Relaxed structures: In4ISe2S

Hydrostatic pressure was applied to In4ISe2S. The atoms and the lattice relaxed at each pressure.

In4ISe2S (Cm), unstable to distortion according to a learned potential, relaxed in rev-vdW-DF2 (VASP):
{"group": "Cm", "cell": {"a": 11.469, "b": 7.092, "c": 8.157, "beta": 134.54}, "sites": [["I", "2a", 0.3131, 0, 0.5015], ["In", "4b", 0.0135, 0.2345, 0.4928], ["In", "4b", 0.4817, 0.2518, 0.9984], ["S", "2a", 0.3368, 0.5, 0.1602], ["Se", "2a", 0.1765, 0, 0.855], ["Se", "2a", 0.1831, 0.5, 0.5008]]}

In4ISe2S (Cm), at 1 GPa, relaxed in rev-vdW-DF2 (VASP):
{"group": "Cm", "cell": {"a": 11.206, "b": 7.072, "c": 7.974, "beta": 134.36}, "sites": [["I", "2a", 0.3067, 0.5, 0.4947], ["In", "4b", 0.0213, 0.2659, 0.5093], ["In", "4b", 0.4862, 0.2519, 0.0003], ["S", "2a", 0.1765, 0.5, 0.8489], ["Se", "2a", 0.1851, 0, 0.4982], ["Se", "2a", 0.3166, 0, 0.1391]]}

In4ISe2S (Cm), at 2 GPa, relaxed in rev-vdW-DF2 (VASP):
{"group": "Cm", "cell": {"a": 10.967, "b": 7.088, "c": 7.737, "beta": 133.83}, "sites": [["I", "2a", 0.2943, 0.5, 0.474], ["In", "4b", 0.0227, 0.2661, 0.5131], ["In", "4b", 0.4864, 0.2638, 0.9981], ["S", "2a", 0.1738, 0.5, 0.8593], ["Se", "2a", 0.1955, 0, 0.5117], ["Se", "2a", 0.3183, 0, 0.1326]]}

In4ISe2S (Cm), at 4 GPa, relaxed in rev-vdW-DF2 (VASP):
{"group": "Cm", "cell": {"a": 10.709, "b": 7.031, "c": 7.531, "beta": 133.67}, "sites": [["I", "2a", 0.2883, 0.5, 0.4679], ["In", "4b", 0.0229, 0.2658, 0.5152], ["In", "4b", 0.4877, 0.2664, 0.9967], ["S", "2a", 0.176, 0.5, 0.8704], ["Se", "2a", 0.2009, 0, 0.5141], ["Se", "2a", 0.3136, 0, 0.1239]]}
